Monoclinic HfZrTa4Nb2C8 from first principles

HfZrTa4Nb2C8 was built from ZrTa2NbC4 (I4/mmm; itself made from TaC by substitution) by rearranging the Nb and Ta atoms into a pattern of space group P2, then replacing 50% of the Zr by Hf in an ordered pattern.

Method
The geometry is from r2SCAN (our DFT code, 500 eV cutoff) under symmetry constraints. Values from PBEsol (our DFT code) and the machine-learned potential PET-OMat-S follow a separate relaxation.

Computing times, on virtual CPUs of a shared Intel Xeon (Granite Rapids) server
Method | k-points | One run
r2SCAN (our DFT code) | 6×5×6 | 3.4 min on 2 CPUs
r2SCAN (VASP) | 6×5×6 | not given
PBEsol (our DFT code) | 6×5×6 | 4.2 min on 1 CPU
r2SCAN+SOC (our DFT code) | 6×5×6 | 15 min on 2 CPUs
PET-OMat-S | n/a | under 1 s on 1 CPU
One run is the wall time to compute the 16-atom cell from scratch, at fixed geometry with those k-points, plus any analysis of its bands, orbitals and charges, which differs between methods.

The formation energy's elemental references include diamond-cubic C. The density of states is a broadened average over interpolated bands, and can be 20% or more from the value at the Fermi level itself.

Structure
Monoclinic, P2 (No. 3), with a = 5.524 Å, b = 6.391 Å, c = 5.527 Å, β = 109.4°
C 2e (0.249, 0.750, 0.245), 2e (0.246, 0.250, 0.248), 2e (0.748, 0.003, 0.248), 2e (0.751, 0.497, 0.245)
Hf 1a (0, 0.000, 0)
Zr 1d (1/2, 0.500, 1/2)
Nb 1d (1/2, 0.997, 1/2), 1b (0, 0.753, 1/2)
Ta 1a (0, 0.503, 0), 1c (1/2, 0.248, 0), 1c (1/2, 0.752, 0), 1b (0, 0.248, 1/2)

Properties
Property | r2SCAN | PBEsol | PET-OMat-S
Formation energy (eV/atom) | −0.834 | −0.758 | −0.712
Volume per atom (Å³) | 11.50 | 11.29 | 11.62
Bulk modulus (GPa) | n/a | n/a | 281
Density of states within 0.4 eV of E_F (states/eV per atom) | 0.29 | 0.30 | n/a

It has no band gap in r2SCAN, and the states at the Fermi level are mainly Ta d and Nb d.

Stability
At 0 K, PET-OMat-S finds no imaginary vibration at the zone centre.